Relaxed structures: ZrHfO4

In ZrHfO4, one Hf atom in 5 was replaced by Al, Ga or Bi. All runs used one cell of 30 atoms, in which the atoms and the lattice relaxed.

Al substituting for Hf in ZrHfO4 (I-4m2), 1 in 5, spin-polarized, relaxed in PBE (Quantum ESPRESSO):
{"group": "I-4", "cell": {"a": 8.935, "c": 10.565}, "sites": [["Al", "2a", 0, 0, 0], ["Hf", "8g", 0.1065, 0.3002, 0.4971], ["O", "4e", 0, 0, 0.1878], ["O", "4f", 0, 0.5, 0.0467], ["O", "8g", 0.0942, 0.8084, 0.9666], ["O", "8g", 0.0963, 0.8, 0.5488], ["O", "8g", 0.0964, 0.2955, 0.296], ["O", "8g", 0.1072, 0.3016, 0.6982], ["Zr", "2c", 0, 0.5, 0.25], ["Zr", "8g", 0.0929, 0.8046, 0.7528]]}

Ga substituting for Hf in ZrHfO4 (I-4m2), 1 in 5, relaxed in PBE (Quantum ESPRESSO):
{"group": "I-4", "cell": {"a": 8.968, "c": 10.618}, "sites": [["Ga", "2a", 0, 0, 0], ["Hf", "8g", 0.1051, 0.3002, 0.4983], ["O", "4e", 0, 0, 0.1971], ["O", "4f", 0, 0.5, 0.0465], ["O", "8g", 0.0963, 0.804, 0.9596], ["O", "8g", 0.0976, 0.7998, 0.5472], ["O", "8g", 0.0994, 0.2983, 0.2975], ["O", "8g", 0.104, 0.3016, 0.699], ["Zr", "2c", 0, 0.5, 0.25], ["Zr", "8g", 0.0953, 0.803, 0.7516]]}

Bi substituting for Hf in ZrHfO4 (I-4m2), 1 in 5, spin-polarized, relaxed in PBE (Quantum ESPRESSO):
{"group": "I-4", "cell": {"a": 9.053, "c": 10.829}, "sites": [["Bi", "2a", 0, 0, 0], ["Hf", "8g", 0.0951, 0.2997, 0.5005], ["O", "4e", 0, 0, 0.212], ["O", "4f", 0, 0.5, 0.0479], ["O", "8g", 0.0958, 0.3008, 0.7], ["O", "8g", 0.1023, 0.8007, 0.5464], ["O", "8g", 0.1027, 0.3034, 0.3022], ["O", "8g", 0.1058, 0.7917, 0.9441], ["Zr", "2c", 0, 0.5, 0.25], ["Zr", "8g", 0.1031, 0.7976, 0.7467]]}
